Relaxed structures: Ge

Biaxial strain was applied to pure Ge in the (0001) plane. Positive strain is tensile. The atoms and the rest of the lattice relaxed, so that the only stress is the imposed one.

Ge (P63/mmc), relaxed in PW91 (VASP):
{"group": "P6_3/mmc", "cell": {"a": 4.084, "c": 13.367}, "sites": [["Ge", "4e", 0, 0, 0.0933], ["Ge", "4f", "1/3", "2/3", 0.1558]]}

Ge (P63/mmc), -2% biaxial strain in the (0001) plane, relaxed in PBEsol (GPAW):
{"group": "P6_3/mmc", "cell": {"a": 3.937, "c": 13.247}, "sites": [["Ge", "4e", 0, 0, 0.0924], ["Ge", "4f", "1/3", "2/3", 0.1568]]}

Ge (P63/mmc), -2% biaxial strain in the (0001) plane, relaxed in PW91 (VASP):
{"group": "P6_3/mmc", "cell": {"a": 4.001, "c": 13.47}, "sites": [["Ge", "4e", 0, 0, 0.0924], ["Ge", "4f", "1/3", "2/3", 0.1568]]}

Ge (P63/mmc), -2% biaxial strain in the (0001) plane, relaxed in r2SCAN (GPAW):
{"group": "P6_3/mmc", "cell": {"a": 3.928, "c": 13.236}, "sites": [["Ge", "4e", 0, 0, 0.0924], ["Ge", "4f", "1/3", "2/3", 0.1568]]}

Ge (P63/mmc), -1% biaxial strain in the (0001) plane, relaxed in PBEsol (GPAW):
{"group": "P6_3/mmc", "cell": {"a": 3.977, "c": 13.216}, "sites": [["Ge", "4e", 0, 0, 0.0928], ["Ge", "4f", "1/3", "2/3", 0.1564]]}

Ge (P63/mmc), -1% biaxial strain in the (0001) plane, relaxed in PW91 (VASP):
{"group": "P6_3/mmc", "cell": {"a": 4.042, "c": 13.42}, "sites": [["Ge", "4e", 0, 0, 0.0928], ["Ge", "4f", "1/3", "2/3", 0.1563]]}

Ge (P63/mmc), -1% biaxial strain in the (0001) plane, relaxed in r2SCAN (GPAW):
{"group": "P6_3/mmc", "cell": {"a": 3.968, "c": 13.194}, "sites": [["Ge", "4e", 0, 0, 0.0928], ["Ge", "4f", "1/3", "2/3", 0.1563]]}

Ge (P63/mmc), +1% biaxial strain in the (0001) plane, relaxed in PBEsol (GPAW):
{"group": "P6_3/mmc", "cell": {"a": 4.057, "c": 13.094}, "sites": [["Ge", "4e", 0, 0, 0.0939], ["Ge", "4f", "1/3", "2/3", 0.1552]]}

Ge (P63/mmc), +1% biaxial strain in the (0001) plane, relaxed in PW91 (VASP):
{"group": "P6_3/mmc", "cell": {"a": 4.124, "c": 13.317}, "sites": [["Ge", "4e", 0, 0, 0.0938], ["Ge", "4f", "1/3", "2/3", 0.1552]]}

Ge (P63/mmc), +1% biaxial strain in the (0001) plane, relaxed in r2SCAN (GPAW):
{"group": "P6_3/mmc", "cell": {"a": 4.048, "c": 13.115}, "sites": [["Ge", "4e", 0, 0, 0.0936], ["Ge", "4f", "1/3", "2/3", 0.1554]]}

Ge (P63/mmc), +1% biaxial strain in the (0001) plane, relaxed in PBE (CP2K):
{"group": "P6_3/mmc", "cell": {"a": 4.116, "c": 13.3}, "sites": [["Ge", "4e", 0, 0, 0.0937], ["Ge", "4f", "1/3", "2/3", 0.1553]]}

Ge (P63/mmc), +2% biaxial strain in the (0001) plane, relaxed in PBEsol (GPAW):
{"group": "P6_3/mmc", "cell": {"a": 4.098, "c": 13.056}, "sites": [["Ge", "4e", 0, 0, 0.0942], ["Ge", "4f", "1/3", "2/3", 0.1547]]}

Ge (P63/mmc), +2% biaxial strain in the (0001) plane, relaxed in PW91 (VASP):
{"group": "P6_3/mmc", "cell": {"a": 4.165, "c": 13.274}, "sites": [["Ge", "4e", 0, 0, 0.0942], ["Ge", "4f", "1/3", "2/3", 0.1548]]}

Ge (P63/mmc), +2% biaxial strain in the (0001) plane, relaxed in r2SCAN (GPAW):
{"group": "P6_3/mmc", "cell": {"a": 4.088, "c": 13.065}, "sites": [["Ge", "4e", 0, 0, 0.0941], ["Ge", "4f", "1/3", "2/3", 0.1549]]}

Ge (P63/mmc), +2% biaxial strain in the (0001) plane, relaxed in PBE (CP2K):
{"group": "P6_3/mmc", "cell": {"a": 4.157, "c": 13.258}, "sites": [["Ge", "4e", 0, 0, 0.0941], ["Ge", "4f", "1/3", "2/3", 0.1548]]}

Ge (P63/mmc), +2% biaxial strain in the (0001) plane, other dimensions held, relaxed in PBEsol (GPAW):
{"group": "P6_3/mmc", "cell": {"a": 4.098, "c": 13.161}, "sites": [["Ge", "4e", 0, 0, 0.094], ["Ge", "4f", "1/3", "2/3", 0.155]]}

Ge (P63/mmc), +2% biaxial strain in the (0001) plane, other dimensions held, relaxed in PW91 (VASP):
{"group": "P6_3/mmc", "cell": {"a": 4.165, "c": 13.369}, "sites": [["Ge", "4e", 0, 0, 0.0939], ["Ge", "4f", "1/3", "2/3", 0.155]]}

Ge (P63/mmc), +2% biaxial strain in the (0001) plane, other dimensions held, relaxed in r2SCAN (GPAW):
{"group": "P6_3/mmc", "cell": {"a": 4.088, "c": 13.153}, "sites": [["Ge", "4e", 0, 0, 0.0938], ["Ge", "4f", "1/3", "2/3", 0.1552]]}

Ge (P63/mmc), +2% biaxial strain in the (0001) plane, other dimensions held, relaxed in PBE (CP2K):
{"group": "P6_3/mmc", "cell": {"a": 4.157, "c": 13.356}, "sites": [["Ge", "4e", 0, 0, 0.0939], ["Ge", "4f", "1/3", "2/3", 0.1551]]}
